Relaxed structures: ZrTi2TaSi8

In ZrTi2TaSi8, every Ta atom was replaced by V or Nb. Each began in the structure of ZrTi2TaSi8, and the atoms and the lattice relaxed within its symmetry.

ZrTi2TaSi8 (Pmm2), relaxed in rSCAN (VASP):
{"group": "Pmm2", "cell": {"a": 3.569, "b": 3.596, "c": 13.984}, "sites": [["Si", "1a", 0, 0, 0.2411], ["Si", "1a", 0, 0, 0.5484], ["Si", "1b", 0, 0.5, 0.437], ["Si", "1b", 0, 0.5, 0.7624], ["Si", "1c", 0.5, 0, 0.0584], ["Si", "1c", 0.5, 0, 0.7627], ["Si", "1d", 0.5, 0.5, 0.2421], ["Si", "1d", 0.5, 0.5, 0.9462], ["Ta", "1c", 0.5, 0, 0.3852], ["Ti", "1a", 0, 0, 0.9049], ["Ti", "1b", 0, 0.5, 0.1032], ["Zr", "1d", 0.5, 0.5, 0.6085]]}

ZrTi2TaSi8 (Pmm2), relaxed in LDA (SIESTA):
{"group": "Pmm2", "cell": {"a": 3.538, "b": 3.574, "c": 13.648}, "sites": [["Si", "1a", 0, 0, 0.2409], ["Si", "1a", 0, 0, 0.5518], ["Si", "1b", 0, 0.5, 0.4359], ["Si", "1b", 0, 0.5, 0.7623], ["Si", "1c", 0.5, 0, 0.0604], ["Si", "1c", 0.5, 0, 0.7621], ["Si", "1d", 0.5, 0.5, 0.2421], ["Si", "1d", 0.5, 0.5, 0.9434], ["Ta", "1c", 0.5, 0, 0.3874], ["Ti", "1a", 0, 0, 0.9052], ["Ti", "1b", 0, 0.5, 0.102], ["Zr", "1d", 0.5, 0.5, 0.6066]]}

ZrTi2VSi8 (Pmm2), relaxed in PBEsol (VASP):
{"group": "Pmm2", "cell": {"a": 3.528, "b": 3.579, "c": 13.528}, "sites": [["Si", "1a", 0, 0, 0.2498], ["Si", "1a", 0, 0, 0.54], ["Si", "1b", 0, 0.5, 0.4239], ["Si", "1b", 0, 0.5, 0.7599], ["Si", "1c", 0.5, 0, 0.0645], ["Si", "1c", 0.5, 0, 0.7596], ["Si", "1d", 0.5, 0.5, 0.2521], ["Si", "1d", 0.5, 0.5, 0.9461], ["Ti", "1a", 0, 0, 0.9062], ["Ti", "1b", 0, 0.5, 0.1076], ["V", "1c", 0.5, 0, 0.3886], ["Zr", "1d", 0.5, 0.5, 0.6017]]}

ZrTi2VSi8 (Pmm2), relaxed in rSCAN (VASP):
{"group": "Pmm2", "cell": {"a": 3.534, "b": 3.578, "c": 13.752}, "sites": [["Si", "1a", 0, 0, 0.2494], ["Si", "1a", 0, 0, 0.5376], ["Si", "1b", 0, 0.5, 0.4256], ["Si", "1b", 0, 0.5, 0.76], ["Si", "1c", 0.5, 0, 0.0628], ["Si", "1c", 0.5, 0, 0.7602], ["Si", "1d", 0.5, 0.5, 0.2517], ["Si", "1d", 0.5, 0.5, 0.9485], ["Ti", "1a", 0, 0, 0.9056], ["Ti", "1b", 0, 0.5, 0.1089], ["V", "1c", 0.5, 0, 0.3867], ["Zr", "1d", 0.5, 0.5, 0.603]]}

ZrTi2VSi8 (Pmm2), relaxed in LDA (SIESTA):
{"group": "Pmm2", "cell": {"a": 3.503, "b": 3.554, "c": 13.441}, "sites": [["Si", "1a", 0, 0, 0.2494], ["Si", "1a", 0, 0, 0.5403], ["Si", "1b", 0, 0.5, 0.4238], ["Si", "1b", 0, 0.5, 0.7602], ["Si", "1c", 0.5, 0, 0.0647], ["Si", "1c", 0.5, 0, 0.7599], ["Si", "1d", 0.5, 0.5, 0.2518], ["Si", "1d", 0.5, 0.5, 0.946], ["Ti", "1a", 0, 0, 0.9064], ["Ti", "1b", 0, 0.5, 0.1074], ["V", "1c", 0.5, 0, 0.3884], ["Zr", "1d", 0.5, 0.5, 0.6017]]}

ZrTi2NbSi8 (Pmm2), relaxed in PBEsol (VASP):
{"group": "Pmm2", "cell": {"a": 3.562, "b": 3.596, "c": 13.761}, "sites": [["Nb", "1c", 0.5, 0, 0.3875], ["Si", "1a", 0, 0, 0.2406], ["Si", "1a", 0, 0, 0.5515], ["Si", "1b", 0, 0.5, 0.4362], ["Si", "1b", 0, 0.5, 0.7622], ["Si", "1c", 0.5, 0, 0.0603], ["Si", "1c", 0.5, 0, 0.7622], ["Si", "1d", 0.5, 0.5, 0.2419], ["Si", "1d", 0.5, 0.5, 0.9436], ["Ti", "1a", 0, 0, 0.9052], ["Ti", "1b", 0, 0.5, 0.1017], ["Zr", "1d", 0.5, 0.5, 0.6071]]}

ZrTi2NbSi8 (Pmm2), relaxed in rSCAN (VASP):
{"group": "Pmm2", "cell": {"a": 3.572, "b": 3.598, "c": 14.008}, "sites": [["Nb", "1c", 0.5, 0, 0.3852], ["Si", "1a", 0, 0, 0.24], ["Si", "1a", 0, 0, 0.5488], ["Si", "1b", 0, 0.5, 0.4378], ["Si", "1b", 0, 0.5, 0.7626], ["Si", "1c", 0.5, 0, 0.0582], ["Si", "1c", 0.5, 0, 0.7632], ["Si", "1d", 0.5, 0.5, 0.2413], ["Si", "1d", 0.5, 0.5, 0.9461], ["Ti", "1a", 0, 0, 0.905], ["Ti", "1b", 0, 0.5, 0.1024], ["Zr", "1d", 0.5, 0.5, 0.6092]]}

ZrTi2NbSi8 (Pmm2), relaxed in LDA (SIESTA):
{"group": "Pmm2", "cell": {"a": 3.539, "b": 3.574, "c": 13.675}, "sites": [["Nb", "1c", 0.5, 0, 0.3874], ["Si", "1a", 0, 0, 0.2401], ["Si", "1a", 0, 0, 0.552], ["Si", "1b", 0, 0.5, 0.4365], ["Si", "1b", 0, 0.5, 0.7625], ["Si", "1c", 0.5, 0, 0.0602], ["Si", "1c", 0.5, 0, 0.7624], ["Si", "1d", 0.5, 0.5, 0.2415], ["Si", "1d", 0.5, 0.5, 0.9434], ["Ti", "1a", 0, 0, 0.9053], ["Ti", "1b", 0, 0.5, 0.1013], ["Zr", "1d", 0.5, 0.5, 0.6073]]}
